Relaxed structures: SrSb2O6

Films of SrSb2O6 with (11-20) faces were cut to different thicknesses. Each has the bulk's composition, and bare surfaces. The in-plane lattice was held at the bulk's, and all atoms relaxed.

The (11-20) surface of SrSb2O6 (P-31m), 8.1 Å film, relaxed in PBE (Quantum ESPRESSO):
27
Lattice="5.4442 0 0 0 9.275 0 0 0 20.3882" pbc="T T F"
O 1.281 2.843 6.504
O 1.281 6.432 6.504
O 0.844 0 7.443
O 3.422 0 7.486
Sb 2.117 1.556 7.557
Sr 5.408 4.638 7.583
Sb 2.117 7.719 7.557
O 3.558 2.826 8.358
O 3.558 6.449 8.358
O 1.44 1.781 9.425
O 1.44 7.494 9.425
O 1.497 4.638 9.719
Sr 0 0 10.194
Sb 2.722 3.096 10.194
Sb 2.722 6.179 10.194
O 3.947 4.638 10.669
O 4.004 1.781 10.963
O 4.004 7.494 10.963
O 1.886 2.826 12.03
O 1.886 6.449 12.03
Sb 3.327 1.556 12.831
Sr 0.037 4.638 12.805
Sb 3.327 7.719 12.831
O 2.022 0 12.903
O 4.6 0 12.945
O 4.163 2.843 13.885
O 4.163 6.432 13.885

The (11-20) surface of SrSb2O6 (P-31m), 10.7 Å film, relaxed in PBE (Quantum ESPRESSO):
36
Lattice="5.4442 0 0 0 9.275 0 0 0 23.0716" pbc="T T F"
O 1.393 2.874 6.487
O 1.393 6.401 6.487
O 0.898 0 7.312
O 3.448 0 7.633
Sb 2.145 1.563 7.574
Sr 0.008 4.638 7.578
Sb 2.145 7.712 7.574
O 3.642 2.715 8.433
O 3.642 6.56 8.433
O 1.37 1.802 9.387
O 1.37 7.473 9.387
O 1.569 4.638 9.536
Sr 5.123 0 9.814
Sb 2.702 3.098 10.2
Sb 2.702 6.177 10.2
O 3.915 4.638 10.689
O 3.751 1.649 11.116
O 3.751 7.626 11.116
O 1.693 2.989 11.956
O 1.693 6.286 11.956
O 1.529 0 12.382
Sb 2.743 1.54 12.872
Sb 2.743 7.735 12.872
Sr 0.321 4.638 13.257
O 3.875 0 13.536
O 4.074 2.835 13.685
O 4.074 6.44 13.685
O 1.802 1.923 14.638
O 1.802 7.352 14.638
O 1.996 4.638 15.438
Sr 5.436 0 15.494
Sb 3.299 3.074 15.497
Sb 3.299 6.201 15.497
O 4.546 4.638 15.759
O 4.051 1.763 16.584
O 4.051 7.512 16.584
